Relaxed structures: KNaCuAs

In KNaCuAs, one Cu atom in 8 was replaced by Zn, Ag or Cd. All runs used one cell of 32 atoms, in which the atoms and the lattice relaxed.

KNaCuAs (P21/m), relaxed in r2SCAN:
{"group": "P2_1/m", "cell": {"a": 5.655, "b": 5.391, "c": 6.557, "beta": 105.69}, "sites": [["As", "2e", 0.2136, 0.75, 0.2777], ["Cu", "2a", 0, 0, 0], ["K", "2e", 0.4351, 0.75, 0.8166], ["Na", "2e", 0.1931, 0.25, 0.49]]}

KNaCuAs (P21/m), relaxed in PBEsol:
{"group": "P2_1/m", "cell": {"a": 5.687, "b": 5.375, "c": 6.43, "beta": 105.45}, "sites": [["As", "2e", 0.2213, 0.75, 0.277], ["Cu", "2a", 0, 0, 0], ["K", "2e", 0.4402, 0.75, 0.8169], ["Na", "2e", 0.185, 0.25, 0.4908]]}

Zn substituting for Cu in KNaCuAs (P21/m), 1 in 8, relaxed in r2SCAN:
32
Lattice="-4.088 -5.3956 -6.2077 4.0731 -5.3975 6.2204 -7.2782 -0.0173 6.5217" pbc="T T T"
Na -3.769 -4.071 -3.127
As -6.443 -4.053 -1.58
K -3.004 -6.728 -1.11
Cu -0.018 -10.786 0.007
Zn -0.011 -8.095 0.01
Cu -0.004 -5.403 0.012
Cu -0.004 -2.698 0.003
Cu -5.687 -5.405 0.16
K -2.783 -4.059 1.23
K -2.825 -9.484 1.265
K -8.37 -4.081 1.43
As 0.772 -1.334 1.72
As 0.803 -6.737 1.754
As -4.931 -6.757 1.901
Na 0.253 -4.009 3.02
Na -5.379 -9.45 3.224
Na -5.353 -4.06 3.237
Na -1.921 -6.757 3.317
Na -1.933 -1.354 3.291
Na -7.605 -6.738 3.447
As -2.347 -4.057 4.625
As -8.057 -4.08 4.809
K 1.128 -6.762 5.163
K -4.475 -6.723 5.276
K -4.502 -1.355 5.298
Cu -1.612 -8.102 6.379
Cu -1.606 -5.406 6.374
Cu -1.601 -2.709 6.369
K -4.34 -4.049 7.586
As -0.865 -6.754 8.124
Na -3.466 -6.802 9.729
As -4.016 -4.074 10.994

Zn substituting for Cu in KNaCuAs (P21/m), 1 in 8, relaxed in PBEsol:
32
Lattice="-4.1288 -5.3798 -6.1236 4.1158 -5.3812 6.1343 -7.2838 -0.0149 6.3872" pbc="T T T"
As -3.305 -6.706 -4.435
Na -3.836 -4.06 -3.076
As -6.517 -4.04 -1.577
K -2.991 -6.711 -1.1
Zn -0.01 -8.071 0.008
Cu -0.001 -5.383 0.018
Cu -0.003 -2.69 0.003
Cu -5.71 -5.388 0.134
Cu -5.708 -2.697 0.134
K -2.852 -9.449 1.231
K -2.814 -4.048 1.202
K -8.428 -4.064 1.369
As 0.857 -6.716 1.729
As -4.902 -6.736 1.846
Na 0.228 -3.996 2.979
Na -5.43 -9.422 3.151
Na -5.405 -4.049 3.172
Na -1.886 -1.347 3.221
Na -7.584 -6.715 3.345
Na -1.873 -6.735 3.252
As -2.381 -4.043 4.544
As -8.114 -4.069 4.704
K 1.179 -6.743 5.086
K -4.451 -6.707 5.172
K -4.477 -1.347 5.19
Cu -1.587 -5.388 6.263
Cu -1.582 -2.698 6.259
K -4.353 -4.033 7.441
As -0.793 -6.734 7.983
Na -3.403 -6.781 9.548
As -4.032 -4.061 10.798
Cu -3.174 -5.393 12.509

Ag substituting for Cu in KNaCuAs (P21/m), 1 in 8, relaxed in r2SCAN:
32
Lattice="-4.1469 -5.4686 -6.2395 4.1102 -5.3871 6.1915 -7.2649 0.0024 6.455" pbc="T T T"
Na -3.83 -4.075 -3.146
As -6.503 -4.091 -1.621
K -2.954 -6.777 -1.141
Ag -0.028 -8.142 -0.036
Cu -0.009 -2.714 -0.012
Cu -5.724 -8.151 0.084
Cu -5.715 -5.447 0.096
Cu 0.021 -5.364 0.05
Cu -5.707 -2.743 0.107
K -2.842 -9.536 1.171
K -2.783 -4.084 1.217
K -8.476 -4.117 1.333
As 0.769 -1.329 1.7
As -4.927 -6.803 1.812
As 0.845 -6.671 1.795
Na -5.456 -9.516 3.149
Na 0.314 -4.024 3.103
Na -1.864 -6.765 3.234
Na -5.398 -4.079 3.184
Na -1.885 -1.346 3.247
Na -7.6 -6.819 3.337
As -2.371 -4.039 4.604
As -8.052 -4.097 4.731
K 1.187 -6.789 5.112
K -4.478 -6.745 5.212
K -4.5 -1.341 5.214
Cu -1.587 -5.406 6.311
Cu -7.304 -0.062 6.381
K -4.36 -4.024 7.511
As -0.802 -6.774 8.019
Na -3.487 -6.789 9.519
As -4.018 -4.142 10.828

Ag substituting for Cu in KNaCuAs (P21/m), 1 in 8, relaxed in PBEsol:
32
Lattice="-4.1972 -5.4462 -6.1394 4.1636 -5.3748 6.0984 -7.28 0.001 6.3041" pbc="T T T"
Na -3.909 -4.064 -3.102
K -2.949 -6.755 -1.128
Ag -0.025 -8.116 -0.031
Cu 0.024 -5.349 0.045
Cu -0.008 -2.705 -0.01
Cu -5.756 -8.124 0.061
Cu -5.747 -5.428 0.072
Cu -5.739 -2.731 0.083
K -2.881 -9.501 1.144
K -2.822 -4.073 1.184
K -8.545 -4.101 1.272
As 0.826 -1.329 1.67
As -4.91 -6.781 1.758
As 0.905 -6.652 1.756
As -4.894 -1.379 1.772
Na -5.52 -9.485 3.081
Na -5.462 -4.067 3.112
Na 0.287 -4.015 3.055
Na -7.585 -6.792 3.246
Na -1.81 -6.745 3.161
Na -1.835 -1.342 3.172
As -2.421 -9.449 4.485
As -2.402 -4.03 4.512
As -8.123 -4.081 4.614
K 1.244 -6.773 5.029
K -4.45 -6.73 5.099
K -4.475 -1.337 5.1
Cu -1.567 -5.392 6.191
Cu -7.321 -0.061 6.238
K -4.377 -4.011 7.353
Na -3.421 -6.769 9.327
As -4.038 -4.132 10.626

Cd substituting for Cu in KNaCuAs (P21/m), 1 in 8, relaxed in r2SCAN:
32
Lattice="-4.1835 -5.4682 -6.2373 4.1361 -5.405 6.2167 -7.3032 -0.0218 6.4543" pbc="T T T"
Na -3.851 -4.114 -3.153
As -6.529 -4.102 -1.624
K -3.069 -6.767 -1.166
Cu -0.048 -0.059 -0.063
Cd -0.036 -8.155 -0.015
Cu -0.012 -2.718 -0.005
Cu -5.771 -8.172 0.096
Cu -5.755 -5.463 0.103
Cu -5.74 -2.755 0.111
K -2.927 -9.587 1.219
K -2.811 -4.111 1.22
K -8.441 -4.16 1.372
As 0.781 -1.328 1.693
As -4.982 -6.825 1.831
As 0.895 -6.67 1.815
Na 0.267 -4.002 3.047
Na -5.516 -9.541 3.133
Na -5.415 -4.101 3.185
Na -1.858 -6.791 3.29
Na -1.912 -1.358 3.259
Na -7.659 -6.813 3.36
As -2.361 -4.064 4.604
As -8.108 -4.13 4.751
K 1.169 -6.828 5.159
K -4.448 -6.745 5.205
K -4.516 -1.348 5.224
Cu -1.595 -5.432 6.33
Cu -7.279 -5.4 6.508
K -4.36 -4.036 7.502
As -0.829 -6.8 8.057
Na -3.458 -6.861 9.614
As -4.086 -4.194 10.846

Cd substituting for Cu in KNaCuAs (P21/m), 1 in 8, relaxed in PBEsol:
32
Lattice="-4.2284 -5.4451 -6.1504 4.1839 -5.3861 6.1314 -7.3138 -0.0204 6.3179" pbc="T T T"
Na -3.917 -4.1 -3.101
As -6.601 -4.082 -1.62
K -3.055 -6.749 -1.155
Cd -0.033 -8.123 -0.014
Cu -0.011 -2.708 -0.005
Cu -5.799 -8.139 0.07
Cu -5.782 -5.441 0.079
Cu -5.766 -2.742 0.088
K -2.955 -9.539 1.188
K -2.846 -4.099 1.191
K -8.51 -4.132 1.313
As 0.835 -1.322 1.661
As -4.964 -6.799 1.778
As 0.957 -6.643 1.785
Na 0.245 -3.989 3.003
Na -5.579 -9.503 3.068
Na -5.476 -4.086 3.126
Na -1.801 -6.764 3.221
Na -1.86 -1.349 3.183
Na -7.648 -6.781 3.259
As -2.391 -4.049 4.521
As -8.171 -4.114 4.647
K 1.224 -6.805 5.084
K -4.425 -6.728 5.101
K -4.491 -1.337 5.117
Cu 4.133 -5.447 6.063
Cu -1.576 -5.411 6.22
Cu -7.285 -5.375 6.377
K -4.376 -4.017 7.356
As -0.761 -6.773 7.919
Na -3.398 -6.833 9.437
As -4.109 -4.179 10.655
